Relaxed structures from a DFT study of Cr on Pb's site in PbTiO3 (P4mm)

They can include metastable forms and reference structures, such as a clean host or a free molecule. Learned potentials proposed many of the starting structures, and made any amorphous part.

A periodic cell (CrO36Pb11Ti12, charge +3, net moment 1 μB), relaxed in HSE06:
60
Lattice="7.6846 -3.8423 4.4826 3.8423 7.6846 -4.4826 -3.8423 7.6846 4.4826" pbc="T T T"
Cr 3.785 7.747 -3.431
O 3.808 5.98 -2.833
Ti 5.838 5.754 -2.373
O 5.774 5.789 -0.652
O 1.989 2.054 -0.646
O 1.822 5.698 -0.618
O 1.863 9.669 -0.498
Pb 7.603 3.843 0.073
Pb 0.021 3.928 0.118
Pb 3.832 3.897 0.086
Pb -0.031 7.711 0.146
Pb 7.61 7.743 0.141
Pb 3.734 11.455 0.076
Pb -0.042 11.601 0.075
Pb 3.841 7.694 0.206
O 1.736 0.056 1.603
O 7.686 2.009 1.627
O 5.732 3.864 1.635
O 5.747 7.682 1.647
O 5.779 0.022 1.659
O -0.043 1.792 1.728
O 3.793 1.909 1.681
O 9.729 3.898 1.703
O 7.703 5.736 1.715
O 0.009 5.762 1.688
O 3.766 5.771 1.748
O -0.027 9.635 1.68
O 3.803 9.618 1.664
O 1.868 11.586 1.689
O 1.835 3.868 1.758
O 1.879 7.673 1.775
Ti 5.744 1.909 2.093
Ti 9.523 1.899 2.145
Ti 5.745 5.762 2.143
Ti 1.863 9.64 2.131
Ti 5.754 9.693 2.117
Ti 1.959 2.017 2.175
Ti 1.89 5.813 2.199
Ti 9.51 5.85 2.263
O 5.781 1.925 3.814
O 5.648 9.569 3.818
O 1.966 1.886 3.889
O -1.844 5.732 3.901
O 5.775 5.793 3.857
O 1.913 9.7 3.858
O 1.879 5.817 4.022
Pb 3.952 7.834 4.448
Pb -0.229 7.845 4.453
Pb 3.971 3.756 4.592
Ti 1.945 5.83 5.905
O 3.85 1.893 6.149
O 1.883 3.907 6.119
O 3.82 5.809 6.097
O 5.773 7.753 6.124
O 5.8 -0.026 6.221
O 5.778 3.853 6.189
O -0.001 5.859 6.187
Ti 5.728 5.797 6.611
Ti 5.758 1.94 6.683
O 3.707 3.985 8.499

A periodic cell (CrO36Pb11Ti12, charge +2, net moment 2 μB), relaxed in HSE06:
60
Lattice="7.6846 -3.8423 4.4826 3.8423 7.6846 -4.4826 -3.8423 7.6846 4.4826" pbc="T T T"
Cr 3.64 7.894 -3.651
O 3.744 6.09 -3.041
Ti 5.793 5.795 -2.445
O 1.936 5.712 -0.654
O 5.646 5.879 -0.733
O 1.961 1.995 -0.608
O 1.841 9.713 -0.537
Pb 3.871 3.847 0.072
Pb 7.622 3.784 0.089
Pb 0.04 3.895 0.121
Pb -0.002 7.693 0.141
Pb 3.856 7.688 0.11
Pb 7.607 7.747 0.134
Pb -0.014 11.561 0.063
Pb 3.858 11.584 0.121
O 1.623 0.074 1.431
O -0.054 1.798 1.739
O 3.853 1.816 1.692
O 7.701 1.994 1.673
O 1.883 3.807 1.696
O 5.733 3.825 1.654
O 9.699 3.913 1.707
O 7.674 5.747 1.695
O 0.014 5.76 1.652
O 3.828 5.757 1.661
O 1.925 7.705 1.696
O 5.739 7.69 1.668
O 0.003 9.609 1.682
O 3.83 9.684 1.656
O 1.802 11.613 1.69
O 5.868 -0.075 1.857
Ti 1.997 1.944 2.088
Ti 9.561 1.878 2.107
Ti 5.735 5.729 2.137
Ti 1.928 5.789 2.126
Ti 1.924 9.621 2.11
Ti 5.749 9.608 2.147
Ti 5.774 1.855 2.164
Ti 9.496 5.872 2.227
Ti -1.854 9.592 2.175
O 1.994 1.823 3.809
O 1.92 5.813 3.845
O 1.966 9.619 3.844
O 5.672 9.635 3.846
O 5.769 1.944 3.876
O -1.831 5.737 3.887
O 5.746 5.75 3.852
O 6.48 -2.599 3.963
Pb 3.926 3.797 4.569
Pb 0.108 7.597 4.604
Pb 3.83 7.643 4.582
O 1.941 3.87 6.098
O 3.894 5.742 6.108
O 5.797 -0.012 6.181
O 3.848 1.895 6.171
O 5.782 3.835 6.186
O 5.81 7.72 6.157
O 0.002 5.818 6.283
Ti 5.776 1.945 6.66
Ti 2.179 5.589 6.771

A periodic cell (CrO36Pb11Ti12, charge +1, net moment 3 μB), relaxed in HSE06:
60
Lattice="7.6846 -3.8423 4.4826 3.8423 7.6846 -4.4826 -3.8423 7.6846 4.4826" pbc="T T T"
Cr 3.836 7.032 -4.009
O 3.838 5.609 -2.826
Ti 5.819 5.696 -2.337
O 1.969 9.524 -0.67
O 1.877 1.905 -0.638
O 5.82 5.737 -0.621
O 1.884 5.754 -0.613
Pb -0.061 3.843 0.128
Pb 3.8 3.838 0.116
Pb 7.74 3.848 0.082
Pb -0.023 7.658 0.128
Pb 3.865 7.691 0.144
Pb 7.713 7.669 0.09
Pb -0.002 11.375 0.081
Pb 3.881 11.423 0.102
O 9.917 3.753 1.546
O 1.582 -0.085 1.554
O 5.803 -0.004 1.591
O 3.769 1.798 1.63
O -0.038 2.059 1.645
O 5.704 3.803 1.619
O 7.737 5.608 1.638
O 7.713 1.975 1.655
O 1.939 3.846 1.657
O 3.86 5.772 1.671
O 1.921 7.674 1.668
O -0.003 9.579 1.676
O 3.899 9.581 1.737
O 1.951 11.494 1.661
O -0.069 5.76 1.789
O 5.864 7.696 1.751
Ti 1.821 1.889 2.043
Ti 5.727 1.914 2.064
Ti 5.774 5.748 2.087
Ti 9.655 5.739 2.088
Ti 1.892 5.757 2.122
Ti 5.875 9.666 2.137
Ti 9.543 1.859 2.154
Ti 1.931 9.572 2.151
O 5.759 -1.897 3.797
O 1.826 1.879 3.767
O 5.738 1.904 3.779
O 5.791 5.709 3.809
O 1.956 5.786 3.842
O 6.23 9.906 3.842
O -2.394 6.054 3.856
O 1.897 9.556 3.865
Pb 3.85 3.881 4.465
Pb -0.052 7.696 4.54
Pb 3.794 7.622 4.569
O 3.825 1.979 5.964
O 1.88 3.849 6.064
O 5.737 3.838 6.083
O 3.833 5.748 6.085
O -0.039 5.832 6.128
O 5.738 7.664 6.139
O 5.65 0.03 6.222
Ti 5.656 1.991 6.632
Ti 5.731 5.748 6.621
Ti 1.933 5.767 6.57

A periodic cell (CrO36Pb11Ti12, net moment 4 μB), relaxed in HSE06:
60
Lattice="7.6846 -3.8423 4.4826 3.8423 7.6846 -4.4826 -3.8423 7.6846 4.4826" pbc="T T T"
Cr 3.84 7.683 -3.263
O 3.841 5.754 -2.814
Ti 5.82 5.718 -2.38
O 1.885 5.732 -0.657
O 5.813 5.745 -0.663
O 1.895 9.641 -0.655
O 1.973 1.964 -0.607
Pb -0.023 3.813 0.084
Pb 7.74 3.848 0.083
Pb 3.863 3.86 0.063
Pb -0.019 7.687 0.12
Pb 7.672 7.709 0.099
Pb 3.867 11.517 0.099
Pb -0.012 11.561 0.096
Pb 3.856 7.703 0.157
O 3.85 1.928 1.63
O 7.677 1.912 1.649
O 5.767 3.846 1.64
O 1.927 3.853 1.632
O 3.842 5.771 1.631
O 1.924 7.686 1.642
O 5.758 7.69 1.648
O 1.929 0 1.655
O 5.753 -0.004 1.656
O -0.003 1.929 1.658
O 9.595 3.844 1.665
O -0.004 5.758 1.655
O 7.678 5.767 1.655
O -0.001 9.607 1.664
O 3.846 9.596 1.653
O 1.925 11.518 1.663
Ti 5.761 1.924 2.101
Ti 9.555 1.87 2.111
Ti 1.971 1.974 2.082
Ti 1.908 5.763 2.099
Ti 5.756 5.753 2.108
Ti 9.556 5.818 2.113
Ti 1.914 9.602 2.119
Ti 5.779 9.618 2.171
O 5.755 1.929 3.82
O 1.967 1.964 3.8
O 1.927 5.755 3.818
O 5.756 5.757 3.826
O 1.924 9.599 3.837
O 5.719 -1.871 3.874
O -1.868 5.723 3.876
O 5.729 9.561 3.878
Pb 3.843 3.842 4.646
Pb -0.027 7.668 4.562
Pb 3.824 7.656 4.583
O 5.757 0.013 6.142
O 0.012 5.757 6.134
O 5.757 7.673 6.145
O 3.843 1.915 6.175
O 1.909 3.841 6.174
O 5.774 3.842 6.172
O 3.842 5.769 6.176
Ti 1.94 5.763 6.647
Ti 5.761 1.934 6.651
Ti 5.762 5.749 6.652

A periodic cell (CrO36Pb11Ti12, charge +4), relaxed in HSE06:
60
Lattice="7.6846 -3.8423 4.4826 3.8423 7.6846 -4.4826 -3.8423 7.6846 4.4826" pbc="T T T"
Cr 3.785 7.729 -3.374
O 3.802 6.029 -2.862
Ti 5.878 5.734 -2.401
O 5.774 5.783 -0.679
O 1.991 2.041 -0.625
O 1.799 5.7 -0.646
O 1.856 9.67 -0.505
Pb 7.546 3.85 0.026
Pb 3.826 3.918 0.063
Pb 0.005 3.978 0.089
Pb -0.037 7.703 0.148
Pb 7.595 7.758 0.135
Pb 3.76 11.44 0.068
Pb 3.845 7.698 0.223
O 5.783 0.031 1.642
O 1.687 0.06 1.592
O 7.68 2.022 1.621
O 5.72 3.865 1.622
O -0.047 1.748 1.703
O 3.789 1.896 1.678
O 9.765 3.905 1.665
O 7.703 5.724 1.719
O 0.007 5.766 1.697
O 3.76 5.771 1.747
O 5.745 7.681 1.655
O -0.028 9.636 1.682
O 3.805 9.621 1.674
O 1.864 11.587 1.686
O 1.824 3.87 1.759
O 1.878 7.675 1.789
Ti 5.74 1.913 2.088
Ti 9.481 1.873 2.117
Ti 5.734 5.757 2.143
Ti 1.864 9.637 2.127
Ti 5.761 9.695 2.141
Ti 1.981 2.045 2.156
Ti 1.886 5.815 2.21
Ti 9.486 5.875 2.257
O 5.788 1.921 3.81
O 5.655 9.575 3.843
O 1.968 1.89 3.869
O -1.837 5.739 3.933
O 5.775 5.795 3.858
O 1.905 9.703 3.86
O 1.886 5.815 4.033
Pb 3.947 7.821 4.425
Pb -0.162 7.859 4.42
Pb 7.634 7.689 4.529
Pb 3.975 3.747 4.602
Ti 1.965 5.829 5.918
O 1.886 3.911 6.139
O 3.825 5.813 6.121
O 5.782 7.752 6.13
O 5.812 -0.027 6.241
O 3.853 1.892 6.171
O 5.777 3.853 6.214
O 0.008 5.875 6.207
Ti 5.729 5.785 6.633
Ti 5.758 1.948 6.716
O 3.739 3.955 8.553

A periodic cell (CrO36Pb11Ti12, charge +4), relaxed in DD-RSH-CAM:
60
Lattice="7.6846 -3.8423 4.4826 3.8423 7.6846 -4.4826 -3.8423 7.6846 4.4826" pbc="T T T"
Cr 3.792 7.731 -3.332
O 3.802 6.039 -2.842
Ti 5.887 5.727 -2.414
O 1.775 5.682 -0.657
O 5.795 5.765 -0.703
O 1.988 2.038 -0.649
O 1.844 9.674 -0.509
Pb 7.538 3.848 0.033
Pb 3.82 3.918 0.079
Pb 0.008 3.992 0.107
Pb 3.749 11.437 0.08
Pb -0.039 7.704 0.171
Pb 3.844 7.694 0.237
Pb 7.593 7.76 0.151
O 5.781 0.027 1.607
O 1.682 0.059 1.603
O 7.68 2.016 1.613
O 5.723 3.866 1.617
O 5.746 7.68 1.646
O -0.046 1.736 1.726
O 3.789 1.9 1.67
O 9.781 3.905 1.689
O 7.701 5.725 1.731
O 0.01 5.765 1.713
O -0.03 9.637 1.678
O 3.804 9.62 1.659
O 1.863 11.585 1.675
O 1.827 3.872 1.773
O 3.762 5.773 1.75
O 1.878 7.673 1.794
Ti 5.742 1.903 2.075
Ti 9.478 1.873 2.117
Ti 5.739 5.757 2.146
Ti 1.864 9.639 2.117
Ti 5.757 9.701 2.131
Ti 1.985 2.044 2.157
Ti 1.892 5.815 2.219
Ti 9.481 5.877 2.263
O 5.794 1.907 3.784
O 5.779 5.797 3.848
O 5.653 9.58 3.819
O 1.904 9.719 3.838
O 1.986 1.89 3.858
O -1.846 5.749 3.93
O 1.89 5.813 4.033
Pb 3.963 7.835 4.424
Pb -0.172 7.876 4.421
Pb 7.63 7.681 4.535
Pb 3.99 3.745 4.616
Ti 1.962 5.831 5.899
O 1.894 3.911 6.116
O 3.818 5.811 6.104
O 5.779 7.756 6.123
O 3.853 1.898 6.171
O 5.775 3.851 6.218
O 0.011 5.866 6.167
O 5.808 -0.024 6.263
Ti 5.722 5.789 6.621
Ti 5.755 1.946 6.724
O 3.731 3.959 8.62

A periodic cell (CrO36Pb11Ti12, charge +3, net moment 1 μB), relaxed in DD-RSH-CAM:
60
Lattice="7.6846 -3.8423 4.4826 3.8423 7.6846 -4.4826 -3.8423 7.6846 4.4826" pbc="T T T"
Cr 3.786 7.746 -3.392
O 3.807 5.988 -2.816
Ti 5.842 5.752 -2.382
O 1.984 2.051 -0.673
O 5.798 5.778 -0.674
O 1.798 5.683 -0.629
O 1.853 9.672 -0.499
Pb 7.596 3.842 0.088
Pb 0.029 3.942 0.139
Pb 3.832 3.899 0.1
Pb 3.728 11.455 0.086
Pb -0.043 11.595 0.084
Pb -0.028 7.709 0.164
Pb 3.84 7.691 0.223
Pb 7.607 7.744 0.161
O 5.775 0.02 1.628
O 1.737 0.057 1.61
O 7.686 2.003 1.617
O 5.734 3.865 1.631
O 5.745 7.68 1.642
O 3.79 1.916 1.672
O 9.734 3.899 1.721
O 7.702 5.739 1.732
O 0.011 5.763 1.701
O 3.766 5.771 1.75
O -0.029 9.633 1.675
O 3.802 9.62 1.653
O 1.867 11.586 1.678
O -0.041 1.78 1.755
O 1.837 3.868 1.767
O 1.882 7.67 1.78
Ti 5.744 1.9 2.079
Ti 9.521 1.9 2.147
Ti 5.752 5.76 2.144
Ti 1.861 9.644 2.122
Ti 5.753 9.699 2.105
Ti 1.959 2.014 2.181
Ti 1.892 5.811 2.205
Ti 9.509 5.849 2.274
O 5.784 1.909 3.786
O 5.778 5.792 3.847
O 5.645 9.576 3.793
O 1.913 9.72 3.838
O 1.984 1.879 3.882
O -1.855 5.741 3.896
O 1.884 5.812 4.018
Pb 3.962 7.845 4.45
Pb -0.245 7.855 4.454
Pb 3.976 3.752 4.602
Ti 1.943 5.834 5.883
O 1.89 3.908 6.102
O 3.817 5.809 6.081
O 5.77 7.758 6.116
O 5.799 -0.026 6.244
O 3.853 1.896 6.15
O 5.776 3.851 6.187
O -0.001 5.848 6.154
Ti 5.724 5.802 6.598
Ti 5.757 1.936 6.69
O 3.705 3.989 8.552

A periodic cell (CrO36Pb11Ti12, charge +2, net moment 2 μB), relaxed in DD-RSH-CAM:
60
Lattice="7.6846 -3.8423 4.4826 3.8423 7.6846 -4.4826 -3.8423 7.6846 4.4826" pbc="T T T"
Cr 3.64 7.894 -3.629
O 3.734 6.095 -3.035
Ti 5.78 5.792 -2.449
O 1.932 5.716 -0.671
O 5.639 5.866 -0.747
O 1.967 1.98 -0.621
O 1.837 9.712 -0.543
Pb 3.873 3.845 0.085
Pb 7.612 3.779 0.106
Pb 0.045 3.902 0.136
Pb -0.001 7.692 0.149
Pb 3.86 7.688 0.133
Pb -0.015 11.55 0.069
Pb 3.858 11.592 0.146
Pb 7.604 7.759 0.154
O 1.615 0.079 1.453
O -0.058 1.797 1.748
O 3.855 1.814 1.697
O 7.697 1.993 1.668
O 1.888 3.807 1.684
O 5.736 3.826 1.653
O 9.702 3.921 1.717
O 0.018 5.757 1.653
O 3.83 5.756 1.655
O 7.673 5.753 1.707
O 1.924 7.706 1.691
O 5.747 7.693 1.664
O 0.006 9.608 1.677
O 3.832 9.686 1.658
O 1.8 11.613 1.674
O 5.869 -0.079 1.851
Ti 1.996 1.946 2.087
Ti 9.556 1.878 2.1
Ti 5.734 5.733 2.133
Ti 1.933 5.79 2.118
Ti 1.924 9.622 2.103
Ti 5.747 9.612 2.148
Ti 5.771 1.851 2.162
Ti 9.495 5.876 2.232
Ti -1.849 9.588 2.176
O 1.998 1.828 3.797
O 1.927 5.813 3.823
O 5.733 5.755 3.836
O 1.971 9.634 3.823
O 5.673 9.633 3.834
O 5.769 1.94 3.861
O -1.842 5.747 3.869
O 6.497 -2.606 3.961
Pb 3.929 3.791 4.578
Pb 0.114 7.584 4.62
Pb 3.83 7.634 4.601
O 1.941 3.874 6.113
O 3.902 5.735 6.117
O 5.795 -0.008 6.19
O 3.847 1.897 6.161
O 5.788 3.835 6.174
O 5.807 7.717 6.161
O -0.024 5.821 6.26
Ti 5.776 1.948 6.654
Ti 2.204 5.58 6.781

A periodic cell (CrO36Pb11Ti12, charge +1, net moment 3 μB), relaxed in DD-RSH-CAM:
60
Lattice="7.6846 -3.8423 4.4826 3.8423 7.6846 -4.4826 -3.8423 7.6846 4.4826" pbc="T T T"
Cr 3.836 7.034 -4.011
O 3.839 5.608 -2.835
Ti 5.814 5.69 -2.341
O 1.877 1.902 -0.651
O 1.972 9.523 -0.689
O 5.818 5.733 -0.636
O 1.889 5.753 -0.63
Pb -0.062 3.845 0.143
Pb 3.799 3.842 0.132
Pb 7.735 3.851 0.102
Pb -0.021 7.657 0.143
Pb 7.712 7.673 0.105
Pb 0 11.373 0.102
Pb 3.885 11.418 0.121
Pb 3.866 7.691 0.156
O 1.585 -0.087 1.548
O 9.913 3.75 1.54
O 5.797 -0.005 1.591
O 3.769 1.806 1.626
O -0.039 2.054 1.636
O 5.708 3.805 1.62
O 7.739 5.617 1.637
O 7.715 1.969 1.66
O 1.933 3.85 1.655
O 3.861 5.771 1.672
O 1.924 7.674 1.669
O -0.003 9.576 1.676
O 3.901 9.583 1.736
O 1.952 11.488 1.668
O -0.069 5.767 1.787
O 5.861 7.699 1.75
Ti 1.817 1.891 2.037
Ti 5.729 1.915 2.061
Ti 9.548 1.854 2.149
Ti 5.775 5.749 2.087
Ti 9.659 5.739 2.082
Ti 1.894 5.758 2.123
Ti 5.878 9.667 2.142
Ti 1.931 9.569 2.154
O 1.824 1.882 3.748
O 5.756 -1.898 3.781
O 5.73 1.907 3.764
O 5.792 5.708 3.796
O 1.959 5.786 3.831
O -2.398 6.062 3.845
O 6.235 9.912 3.832
O 1.898 9.551 3.855
Pb 3.852 3.88 4.482
Pb 3.789 7.62 4.589
Pb -0.052 7.698 4.558
O 3.827 1.978 5.975
O 1.885 3.847 6.069
O 5.735 3.839 6.086
O 3.83 5.75 6.089
O -0.043 5.824 6.131
O 5.738 7.659 6.143
O 5.657 0.033 6.217
Ti 5.656 1.994 6.634
Ti 5.73 5.746 6.619
Ti 1.927 5.767 6.567

A periodic cell (CrO36Pb11Ti12, net moment 4 μB), relaxed in DD-RSH-CAM:
60
Lattice="7.6846 -3.8423 4.4826 3.8423 7.6846 -4.4826 -3.8423 7.6846 4.4826" pbc="T T T"
Cr 3.84 7.683 -3.299
O 3.843 5.759 -2.819
Ti 5.82 5.721 -2.374
O 1.887 5.732 -0.665
O 5.813 5.744 -0.671
O 1.895 9.643 -0.665
O 1.967 1.958 -0.621
Pb -0.022 3.811 0.1
Pb 7.743 3.847 0.1
Pb 3.863 3.854 0.085
Pb -0.023 7.687 0.131
Pb 7.677 7.71 0.112
Pb 3.867 11.518 0.116
Pb -0.015 11.563 0.113
Pb 3.855 7.705 0.181
O 1.924 0 1.649
O 3.849 1.925 1.633
O 5.768 3.845 1.641
O 1.924 3.852 1.635
O 3.841 5.771 1.63
O 1.92 7.686 1.643
O 5.761 7.69 1.649
O 5.757 -0.005 1.655
O -0.001 1.925 1.652
O 7.68 1.912 1.651
O 9.6 3.845 1.66
O -0.006 5.763 1.658
O 7.68 5.768 1.657
O -0.002 9.604 1.667
O 3.844 9.598 1.654
O 1.923 11.522 1.665
Ti 5.761 1.923 2.102
Ti 9.558 1.872 2.115
Ti 1.972 1.974 2.087
Ti 1.907 5.761 2.099
Ti 5.756 5.751 2.109
Ti 9.559 5.816 2.116
Ti 1.912 9.604 2.118
Ti 5.778 9.618 2.165
O 5.756 1.926 3.807
O 1.966 1.961 3.791
O 1.925 5.755 3.804
O 5.757 5.757 3.812
O 1.923 9.599 3.822
O 5.723 -1.875 3.858
O -1.873 5.725 3.863
O 5.733 9.566 3.861
Pb 3.842 3.839 4.648
Pb -0.032 7.669 4.583
Pb 3.825 7.656 4.597
O 5.759 0.013 6.148
O 0.012 5.756 6.138
O 5.758 7.675 6.15
O 3.843 1.918 6.174
O 1.912 3.842 6.172
O 5.772 3.843 6.172
O 3.843 5.766 6.174
Ti 5.76 1.935 6.649
Ti 1.94 5.765 6.644
Ti 5.763 5.751 6.648
